Orthorhombic SmMn5Ga7 from first principles

The starting structure is that of ErFe5Al7 (Imm2), with Er replaced by Sm, Fe replaced by Mn, and Al replaced by Ga.

VASP relaxed the atoms and the lattice in PBE, with PBE PAW potentials (Mn_pv, Ga_d, Sm_3), a 520 eV cutoff, Gaussian smearing of 0.1 eV and 6×6×6 k-points along the computed cell's own vectors. The spins are collinear and spin–orbit coupling is left out, so no moment has an orbital part. An atom's moment is the part within a sphere round it, so the atoms' moments needn't add up to the cell's. In a test, such moments on V to Ni lay typically 0.2 to 0.4 μB from measured ordered moments. In a test, a search of spin orders like the one below ended with antiparallel spins for three in four known antiferromagnets, and with parallel ones for seven in eight ferromagnets.

Computing times, on virtual CPUs of a shared Intel Xeon server
Method | k-points | Work | Runs | Total CPU time
PBE (VASP) | 6×6×6 | 1 cell of 13 atoms, relaxed | 6 | 10 h
A total includes any relaxation, mostly from another method's geometry, and further runs for band edges, spin states, other properties or references, whose cells and meshes can differ.

The 4f electrons of Sm are frozen in the core, as in Sm³⁺, so no computed moment includes theirs. By Hund's rules the free ion has 0.71 μB, from spin and orbit together, and a crystal's field can lower that. The PBE formation energy is against the pure elements, each relaxed by the same method, and has no fitted corrections. In a test on known compounds, such values lay typically 0.05 eV per atom from measured enthalpies, and over 0.18 in one case of ten. It doesn't show whether the crystal is stable against other compounds.

Net spin moment of the 13-atom cell, without the 4f electrons of Sm: PBE gives 9.29 μB
Formation energy: PBE gives −0.222 eV/atom
Volume: PBE gives 15.20 Å³ per atom

In PBE the state given has parallel spins, and no gap or one of under 0.1 eV. Its spins started with sizes of 4 μB on Mn. The crystal was first relaxed from a start with parallel spins, and two other patterns of signs were then tried at that geometry. The first state is the one given. The nearest other had antiparallel spins that cancel, and lay within 1 meV per atom of Mn of it, above or below. So small a difference leaves the true order open. The relaxation kept the symmetry of the atoms and their starting spins. Any distortions of under 0.02 Å were then averaged out.

The crystal is orthorhombic, Imm2 (No. 44), with a = 5.174 Å, b = 8.704 Å, c = 8.774 Å. These and the sites are of the conventional cell, and the computed one has 13 atoms.

Element | Site | Position | Spin moment in PBE, without the 4f electrons of Sm (μB)
Mn | 8e | 0.2530, 0.2506, 0.2498 | 2.11
Mn | 2b | 0, 1/2, 0.2588 | 1.49
Ga | 2a | 0, 0, 0.3360 | −0.06
Ga | 2a | 0, 0, 0.6694 | −0.07
Ga | 4d | 0, 0.3417, 0.0103 | −0.07
Ga | 2b | 1/2, 0, 0.2343 | −0.08
Ga | 4d | 0, 0.2951, 0.4921 | −0.08
Sm | 2a | 0, 0, 0.9975 | −0.14